Relaxed structures: HfNiSi2

Films of HfNiSi2 with (100) faces were cut to different thicknesses. Each has the bulk's composition, and bare surfaces. Indices refer to the conventional cell of the ordered crystal (P4/nmm). The in-plane lattice was held at the bulk's, and all atoms relaxed.

HfNiSi2 (P4/nmm), relaxed in PBEsol:
{"group": "P4/nmm", "origin": 2, "cell": {"a": 3.661, "c": 8.655}, "sites": [["Hf", "2c", 0.25, 0.25, 0.7407], ["Ni", "2a", 0.25, 0.75, 0], ["Si", "2b", 0.25, 0.75, 0.5], ["Si", "2c", 0.25, 0.25, 0.1603]]}

HfNiSi2 (P4/nmm), relaxed in r2SCAN+rVV10:
{"group": "P4/nmm", "origin": 2, "cell": {"a": 3.663, "c": 8.731}, "sites": [["Hf", "2c", 0.25, 0.25, 0.7399], ["Ni", "2a", 0.25, 0.75, 0], ["Si", "2b", 0.25, 0.75, 0.5], ["Si", "2c", 0.25, 0.25, 0.1566]]}

The (100) surface of HfNiSi2 (P4/nmm), 3.7 Å film, relaxed in r2SCAN:
8
Lattice="3.6699 0 0 0 8.7675 0 0 0 14.8304" pbc="T T F"
Si 1.835 7.9 6.055
Ni 0 0.182 6.547
Si 0 4.08 6.776
Hf 1.835 2.067 7.061
Hf 0 6.701 7.769
Si 1.835 4.688 8.054
Ni 1.835 8.586 8.284
Si 0 0.868 8.776

The (100) surface of HfNiSi2 (P4/nmm), 3.7 Å film, relaxed in PBEsol:
8
Lattice="3.6608 0 0 0 8.655 0 0 0 14.8304" pbc="T T F"
Si 1.83 7.653 6.145
Ni 0 0.117 6.538
Si 0 4.064 6.746
Hf 1.83 2.044 6.906
Hf 0 6.611 7.924
Si 1.83 4.591 8.085
Ni 1.83 8.538 8.292
Si 0 1.002 8.685

The (100) surface of HfNiSi2 (P4/nmm), 3.7 Å film, relaxed in r2SCAN+rVV10:
8
Lattice="3.6628 0 0 0 8.7313 0 0 0 14.8304" pbc="T T F"
Si 1.831 7.835 6.072
Ni 0 0.164 6.548
Si 0 4.077 6.765
Hf 1.831 2.058 7.013
Hf 0 6.673 7.818
Si 1.831 4.654 8.065
Ni 1.831 8.567 8.282
Si 0 0.897 8.759

The (100) surface of HfNiSi2 (P4/nmm), 7.3 Å film, relaxed in r2SCAN:
16
Lattice="3.6699 0 0 0 8.7675 0 0 0 18.4912" pbc="T T F"
Si 1.835 7.798 6.346
Hf 1.835 2.143 6.57
Si 0 4.203 6.635
Ni 0 0.167 6.708
Hf 0 6.503 8.072
Si 1.835 4.324 8.278
Ni 1.835 0.102 8.408
Si 0 1.539 8.479
Si 1.835 7.229 10.012
Ni 0 8.666 10.083
Si 0 4.444 10.213
Hf 1.835 2.264 10.419
Ni 1.835 8.6 11.783
Si 1.835 4.564 11.857
Hf 0 6.624 11.921
Si 0 0.97 12.145

The (100) surface of HfNiSi2 (P4/nmm), 7.3 Å film, relaxed in PBEsol:
16
Lattice="3.6608 0 0 0 8.655 0 0 0 18.4912" pbc="T T F"
Si 1.83 7.637 6.357
Hf 1.83 2.105 6.564
Si 0 4.159 6.638
Ni 0 0.151 6.696
Hf 0 6.433 8.102
Si 1.83 4.268 8.293
Ni 1.83 0.089 8.399
Si 0 1.551 8.465
Si 1.83 7.104 10.026
Ni 0 8.566 10.092
Si 0 4.387 10.198
Hf 1.83 2.222 10.39
Ni 1.83 8.504 11.796
Si 1.83 4.496 11.854
Hf 0 6.55 11.927
Si 0 1.018 12.135

The (100) surface of HfNiSi2 (P4/nmm), 7.3 Å film, relaxed in r2SCAN+rVV10:
16
Lattice="3.6628 0 0 0 8.7313 0 0 0 18.4912" pbc="T T F"
Si 1.831 7.754 6.346
Hf 1.831 2.129 6.565
Si 0 4.19 6.631
Ni 0 0.163 6.71
Hf 0 6.479 8.08
Si 1.831 4.303 8.28
Ni 1.831 0.097 8.407
Si 0 1.539 8.476
Si 1.831 7.193 10.015
Ni 0 8.634 10.084
Si 0 4.428 10.211
Hf 1.831 2.252 10.411
Ni 1.831 8.568 11.781
Si 1.831 4.541 11.86
Hf 0 6.602 11.926
Si 0 0.977 12.146

The (100) surface of HfNiSi2 (P4/nmm), 11.0 Å film, relaxed in r2SCAN:
24
Lattice="3.6699 0 0 0 8.7675 0 0 0 22.152" pbc="T T F"
Si 1.835 7.747 6.323
Ni 0 0.1 6.644
Hf 1.835 2.182 6.58
Si 0 4.256 6.621
Hf 0 6.522 8.17
Si 1.835 4.359 8.264
Ni 1.835 0.052 8.389
Si 0 1.468 8.406
Si 1.835 7.358 10.116
Hf 1.835 2.291 10.23
Si 0 4.39 10.166
Ni 0 8.759 10.183
Hf 0 6.477 11.922
Ni 1.835 0.008 11.969
Si 0 1.41 12.036
Si 1.835 4.378 11.986
Si 1.835 7.3 13.746
Ni 0 8.715 13.763
Si 0 4.409 13.888
Hf 1.835 2.246 13.982
Si 1.835 4.512 15.531
Ni 1.835 8.667 15.508
Hf 0 6.585 15.572
Si 0 1.02 15.829

The (100) surface of HfNiSi2 (P4/nmm), 11.0 Å film, relaxed in PBEsol:
24
Lattice="3.6608 0 0 0 8.655 0 0 0 22.152" pbc="T T F"
Si 1.83 7.585 6.352
Ni 0 0.093 6.644
Hf 1.83 2.139 6.567
Si 0 4.199 6.635
Hf 0 6.449 8.194
Si 1.83 4.299 8.285
Ni 1.83 0.058 8.387
Si 0 1.492 8.402
Si 1.83 7.238 10.116
Hf 1.83 2.25 10.23
Si 0 4.334 10.16
Ni 0 8.653 10.181
Hf 0 6.405 11.922
Ni 1.83 0.002 11.971
Si 0 1.417 12.036
Si 1.83 4.321 11.992
Si 1.83 7.163 13.75
Ni 0 8.597 13.765
Si 0 4.356 13.867
Hf 1.83 2.206 13.958
Si 1.83 4.456 15.517
Ni 1.83 8.562 15.508
Hf 0 6.516 15.585
Si 0 1.07 15.8

The (100) surface of HfNiSi2 (P4/nmm), 11.0 Å film, relaxed in r2SCAN+rVV10:
24
Lattice="3.6628 0 0 0 8.7313 0 0 0 22.152" pbc="T T F"
Si 1.831 7.706 6.328
Hf 1.831 2.167 6.576
Si 0 4.241 6.621
Ni 0 0.101 6.652
Hf 0 6.499 8.179
Si 1.831 4.339 8.268
Ni 1.831 0.052 8.392
Si 0 1.471 8.409
Si 1.831 7.323 10.117
Hf 1.831 2.277 10.23
Si 0 4.372 10.165
Ni 0 8.724 10.184
Hf 0 6.454 11.922
Ni 1.831 0.007 11.968
Si 0 1.409 12.035
Si 1.831 4.359 11.987
Si 1.831 7.26 13.743
Ni 0 8.68 13.76
Si 0 4.392 13.884
Hf 1.831 2.233 13.973
Si 1.831 4.49 15.531
Ni 1.831 8.631 15.5
Hf 0 6.564 15.576
Si 0 1.025 15.824

The (100) surface of HfNiSi2 (P4/nmm), 14.6 Å film, relaxed in r2SCAN:
32
Lattice="3.6699 0 0 0 8.7675 0 0 0 25.8127" pbc="T T F"
Si 1.835 7.731 6.314
Ni 0 0.088 6.624
Hf 1.835 2.179 6.587
Si 0 4.256 6.604
Hf 0 6.513 8.167
Si 1.835 4.361 8.251
Ni 1.835 0.025 8.376
Si 0 1.438 8.399
Si 1.835 7.343 10.118
Hf 1.835 2.294 10.207
Si 0 4.401 10.163
Ni 0 8.726 10.171
Si 0 1.368 11.989
Si 1.835 4.391 11.975
Hf 0 6.493 11.986
Ni 1.835 8.749 11.977
Ni 0 0.019 13.836
Hf 1.835 2.275 13.827
Si 0 4.376 13.838
Si 1.835 7.4 13.824
Ni 1.835 0.042 15.641
Si 1.835 4.367 15.65
Hf 0 6.473 15.605
Si 0 1.424 15.695
Si 1.835 7.329 17.414
Ni 0 8.743 17.437
Hf 1.835 2.255 17.645
Si 0 4.406 17.561
Si 1.835 4.512 19.209
Hf 0 6.588 19.226
Ni 1.835 8.68 19.189
Si 0 1.037 19.499

The (100) surface of HfNiSi2 (P4/nmm), 14.6 Å film, relaxed in PBEsol:
32
Lattice="3.6608 0 0 0 8.655 0 0 0 25.8127" pbc="T T F"
Si 1.83 7.566 6.35
Ni 0 0.079 6.633
Hf 1.83 2.137 6.579
Si 0 4.203 6.619
Hf 0 6.44 8.198
Si 1.83 4.3 8.274
Ni 1.83 0.032 8.383
Si 0 1.465 8.4
Si 1.83 7.219 10.124
Hf 1.83 2.253 10.211
Si 0 4.344 10.164
Ni 0 8.626 10.179
Si 0 1.391 11.996
Si 1.83 4.334 11.983
Hf 0 6.421 11.982
Ni 1.83 8.64 11.98
Ni 0 0.015 13.833
Hf 1.83 2.234 13.83
Si 0 4.321 13.829
Si 1.83 7.264 13.817
Ni 1.83 0.03 15.634
Si 1.83 4.311 15.649
Hf 0 6.402 15.601
Si 0 1.436 15.688
Si 1.83 7.19 17.413
Ni 0 8.623 17.43
Si 0 4.355 17.538
Hf 1.83 2.215 17.615
Si 1.83 4.452 19.193
Hf 0 6.518 19.234
Ni 1.83 8.576 19.18
Si 0 1.089 19.463

The (100) surface of HfNiSi2 (P4/nmm), 14.6 Å film, relaxed in r2SCAN+rVV10:
32
Lattice="3.6628 0 0 0 8.7313 0 0 0 25.8127" pbc="T T F"
Si 1.831 7.691 6.321
Ni 0 0.089 6.636
Hf 1.831 2.164 6.586
Si 0 4.242 6.607
Hf 0 6.49 8.179
Si 1.831 4.341 8.259
Ni 1.831 0.025 8.384
Si 0 1.442 8.405
Si 1.831 7.307 10.123
Hf 1.831 2.281 10.211
Si 0 4.383 10.165
Ni 0 8.693 10.176
Si 0 1.371 11.992
Si 1.831 4.373 11.978
Hf 0 6.471 11.986
Ni 1.831 8.714 11.979
Ni 0 0.017 13.834
Hf 1.831 2.261 13.826
Si 0 4.358 13.835
Si 1.831 7.36 13.821
Ni 1.831 0.038 15.637
Si 1.831 4.348 15.648
Hf 0 6.451 15.601
Si 0 1.425 15.689
Si 1.831 7.289 17.407
Ni 0 8.707 17.429
Hf 1.831 2.241 17.634
Si 0 4.39 17.554
Si 1.831 4.49 19.206
Hf 0 6.567 19.227
Ni 1.831 8.643 19.177
Si 0 1.041 19.491
